Relaxed structures: TiO2

Films of TiO2 with (001) faces were cut to different thicknesses. Each has the bulk's composition, and bare surfaces. The in-plane lattice was held at the bulk's, and all atoms relaxed.

The (001) surface of TiO2 (P42/mnm), 5.9 Å film, relaxed in PBEsol (GPAW):
12
Lattice="4.5983 0 0 0 4.5983 0 0 0 17.4138" pbc="T T F"
O 1.292 1.292 6.38
O 3.306 3.306 6.38
Ti 0 0 6.893
Ti 2.299 2.299 7.506
O 3.637 0.961 8.032
O 0.961 3.637 8.032
O 1.338 1.338 9.382
O 3.26 3.26 9.382
Ti 0 0 9.908
Ti 2.299 2.299 10.521
O 3.591 1.007 11.034
O 1.007 3.591 11.034
